Relaxed structures: Pd

The outermost plane of Pd on both faces of a (111) film of Pd was replaced by Co, Ni or Au. The film has 5 atoms in its cell. They relaxed, at the in-plane lattice that an earlier step gave it.

A (111) film of Pd, about 11 Å thick, relaxed in PBEsol (VASP):
5
Lattice="2.745 0 0 -1.3725 2.3772 0 0 0 21.947" pbc="T T F"
Pd 0 1.585 6.519
Pd 1.372 0.792 8.754
Pd 0 0 10.974
Pd 0 1.585 13.193
Pd 1.372 0.792 15.428

A (111) film of Pd, about 11 Å thick, with Co for the outermost Pd, spin-polarized, relaxed in PBEsol (VASP):
5
Lattice="2.745 0 0 -1.3725 2.3772 0 0 0 21.9469" pbc="T T F"
Co 0 1.585 6.736
Pd 1.372 0.792 8.698
Pd 0 0 10.973
Pd 0 1.585 13.248
Co 1.372 0.792 15.211

A (111) film of Pd, about 11 Å thick, with Ni for the outermost Pd, spin-polarized, relaxed in PBEsol (VASP):
5
Lattice="2.745 0 0 -1.3725 2.3772 0 0 0 21.9469" pbc="T T F"
Ni 0 1.585 6.749
Pd 1.372 0.792 8.719
Pd 0 0 10.973
Pd 0 1.585 13.227
Ni 1.372 0.792 15.198

A (111) film of Pd, about 11 Å thick, with Au for the outermost Pd, relaxed in PBEsol (VASP):
5
Lattice="2.745 0 0 -1.3725 2.3772 0 0 0 21.9469" pbc="T T F"
Au 0 1.585 6.363
Pd 1.372 0.792 8.73
Pd 0 0 10.973
Pd 0 1.585 13.216
Au 1.372 0.792 15.584
